Tetragonal NbFeGa5 from first principles

NbFeGa5 was derived from ZrFeGa5 (P4/mmm) by replacing Zr by Nb.

VASP relaxed the cell in r2SCAN, with PBE PAW potentials (Fe, Ga_d, Nb_sv), a 450 eV cutoff, Gaussian smearing of 0.1 eV. A copy was also relaxed with PBEsol (VASP), the machine-learned potential PET-OMat-S and SOGGA (VASP).

Computing times, on virtual CPUs of a shared Intel Xeon server
Method | k-points | One run
r2SCAN (VASP) | 9×9×5 | 4.4 min on 1 CPU
PBEsol (VASP) | 9×9×5 | 2.2 min on 1 CPU
SOGGA (VASP) | 9×9×5 | 1.7 min on 1 CPU
PET-OMat-S | n/a | under 1 s on 1 CPU
One run is the wall time to compute the 7-atom cell from scratch, at fixed geometry with those k-points, plus any analysis of its bands, orbitals and charges, which differs between methods.

The properties listed below are for a state with no moment on Fe. Optical values are for the mean permittivity over polarisations, from direct transitions, broadened by 0.1 eV or more, and lack excitons, local fields and phonons. They have a k-mesh of their own (18×18×10), which can leave them a few per cent off. Free electrons have Gaussian fillings of 0.2 eV here, and an assumed damping of 0.1 eV. In tests on known metals, the reflectance of orange or red light was typically 5 points off, but up to 30 in coloured ones such as copper and gold. In tests on known crystals, the index and extinction at 193 nm were typically 0.1 off, and at times 0.6. SOGGA is a GGA for solids, which keeps the gradient expansion to second order. The density of states is a broadened average over interpolated bands, and can be 20% or more from the value at the Fermi level itself.

Formation energy (eV/atom): r2SCAN gives −0.136, PBEsol gives −0.239, PET-OMat-S gives −0.183, SOGGA gives −0.269
Volume per atom (Å³): r2SCAN gives 15.18, PBEsol gives 15.02, PET-OMat-S gives 15.80, SOGGA gives 14.88
Reflectance at 589 nm (%): r2SCAN gives 50.7, PBEsol gives 50.6, SOGGA gives 51.1
Refractive index at 589 nm: r2SCAN gives 3.23, PBEsol gives 3.06, SOGGA gives 3.07
Extinction coefficient at 193 nm: r2SCAN gives 3.28, PBEsol gives 3.08, SOGGA gives 3.16
Bulk modulus (GPa): PET-OMat-S gives 111
Density of states at E_F (states/eV per atom): r2SCAN gives 0.46, PBEsol gives 0.51, SOGGA gives 0.50

It has no band gap in r2SCAN, and the states at the Fermi level are mainly Fe d and Nb d.

At 0 K, PET-OMat-S finds no imaginary vibration in a supercell of 56 atoms.

The crystal is tetragonal (P4/mmm). Its primitive cell in POSCAR format:
NbFeGa5
1.0
4.0247 0 0
0 4.0247 0
0 0 6.5606
Fe Ga Nb
1 5 1
Direct
0 0 0.5
0.5 0.5 0
0 0.5 0.3028
0 0.5 0.6972
0.5 0 0.3028
0.5 0 0.6972
0 0 0